Relaxed structures: NbAs

A uniaxial stress strained NbAs along [001]. Positive strain is tensile. The atoms and the rest of the lattice relaxed, so that the only stress is the imposed one.

NbAs (I41md), +1.2% uniaxial strain along [001], relaxed in PBEsol (GPAW):
{"group": "I4_1md", "cell": {"a": 3.427, "c": 11.732}, "sites": [["As", "4a", 0, 0, 0.9175], ["Nb", "4a", 0, 0, 0.4999]]}

NbAs (I41md), +2.4% uniaxial strain along [001], relaxed in PBEsol (GPAW):
{"group": "I4_1md", "cell": {"a": 3.416, "c": 11.871}, "sites": [["As", "4a", 0, 0, 0.9171], ["Nb", "4a", 0, 0, 0.5003]]}

NbAs (I41md), +3.6% uniaxial strain along [001], relaxed in PBEsol (GPAW):
{"group": "I4_1md", "cell": {"a": 3.405, "c": 12.01}, "sites": [["As", "4a", 0, 0, 0.9167], ["Nb", "4a", 0, 0, 0.5007]]}

NbAs (I41md), +3.6% uniaxial strain along [001], other dimensions held, relaxed in PBEsol (GPAW):
{"group": "I4_1md", "cell": {"a": 3.438, "c": 12.01}, "sites": [["As", "4a", 0, 0, 0.917], ["Nb", "4a", 0, 0, 0.5004]]}
